Relaxed structures: NiAl

Films of NiAl with (10-10) faces were cut to different thicknesses. Each has the bulk's composition, and bare surfaces. Indices refer to the conventional cell of the ordered crystal (R-3m). On the cubic axes of the simpler crystal in which Al and Ni aren't told apart, (10-10) is of the type {211}. The in-plane lattice was held at the bulk's, and all atoms relaxed.

The (10-10) surface of NiAl (R-3m), 3.9 Å film, relaxed in PBE (VASP):
10
Lattice="11.7032 0 0 0 2.7316 0 0 0 16.155" pbc="T T F"
Al 10.167 0 6.759
Al 2.128 1.366 6.849
Ni 4.096 0 7.116
Ni 8.261 1.366 7.116
Ni 0 1.366 8.077
Al 5.852 1.366 8.077
Ni 7.607 0 9.039
Ni 3.443 1.366 9.039
Al 9.576 1.366 9.306
Al 1.537 0 9.396

The (10-10) surface of NiAl (R-3m), 4.7 Å film, relaxed in PBE (VASP):
12
Lattice="11.7032 0 0 0 2.7316 0 0 0 16.9437" pbc="T T F"
Al 10.278 0 6.536
Al 2.643 1.366 6.972
Ni 0.334 1.366 7.446
Ni 4.53 0 7.557
Al 6.486 1.366 7.623
Ni 8.844 1.366 7.854
Ni 10.661 0 9.09
Al 1.317 0 9.321
Ni 3.272 1.366 9.387
Ni 7.468 0 9.498
Al 5.16 0 9.972
Al 9.227 1.366 10.408

The (10-10) surface of NiAl (R-3m), 5.5 Å film, relaxed in PBE (VASP):
14
Lattice="11.7032 0 0 0 2.7316 0 0 0 17.7325" pbc="T T F"
Al 2.162 1.366 6.487
Ni 8.153 1.366 6.908
Al 10.077 0 7.02
Ni 3.953 0 7.454
Ni 0.094 1.366 8.032
Al 5.9 1.366 8.046
Al 1.951 0 8.866
Ni 7.802 0 8.866
Ni 3.807 1.366 9.701
Al 9.704 1.366 9.687
Ni 11.651 0 10.279
Al 5.527 0 10.712
Ni 7.451 1.366 10.824
Al 1.739 1.366 11.246

The (10-10) surface of NiAl (R-3m), 6.3 Å film, relaxed in PBE (VASP):
16
Lattice="11.7032 0 0 0 2.7316 0 0 0 18.5212" pbc="T T F"
Al 2.079 1.366 6.597
Al 10.419 0 6.974
Ni 8.452 1.366 7.242
Ni 3.969 0 7.262
Al 5.999 1.366 7.54
Ni 0.292 1.366 8.242
Al 2.216 0 9.112
Ni 7.368 0 9.113
Ni 4.335 1.366 9.409
Al 9.488 1.366 9.41
Ni 11.411 0 10.279
Al 5.704 0 10.981
Ni 3.251 0 11.279
Ni 7.734 1.366 11.259
Al 1.284 1.366 11.547
Al 9.625 0 11.925
